Relaxed structures: ZrTiN2

Biaxial strain was applied to ZrTiN2 in the (0001) plane. Positive strain is tensile. Indices refer to the conventional cell of the ordered crystal (R-3m). On the cubic axes of the simpler crystal in which Ti and Zr aren't told apart, (0001) is of the type {111}. The atoms and the rest of the lattice relaxed, so that the only stress is the imposed one.

ZrTiN2 (R-3m), -1.2% biaxial strain in the (0001) plane, relaxed in PBE (VASP):
{"group": "R-3m", "cell": {"a": 3.102, "c": 15.453}, "sites": [["N", "6c", 0, 0, 0.2442], ["Ti", "3b", 0, 0, 0.5], ["Zr", "3a", 0, 0, 0]]}

ZrTiN2 (R-3m), -2.4% biaxial strain in the (0001) plane, relaxed in PBE (VASP):
{"group": "R-3m", "cell": {"a": 3.064, "c": 15.605}, "sites": [["N", "6c", 0, 0, 0.2436], ["Ti", "3b", 0, 0, 0.5], ["Zr", "3a", 0, 0, 0]]}

ZrTiN2 (R-3m), -3.6% biaxial strain in the (0001) plane, relaxed in PBE (VASP):
{"group": "R-3m", "cell": {"a": 3.027, "c": 15.761}, "sites": [["N", "6c", 0, 0, 0.243], ["Ti", "3b", 0, 0, 0.5], ["Zr", "3a", 0, 0, 0]]}

ZrTiN2 (R-3m), -3.6% biaxial strain in the (0001) plane, other dimensions held, relaxed in PBE (VASP):
{"group": "R-3m", "cell": {"a": 3.027, "c": 15.304}, "sites": [["N", "6c", 0, 0, 0.2433], ["Ti", "3b", 0, 0, 0.5], ["Zr", "3a", 0, 0, 0]]}
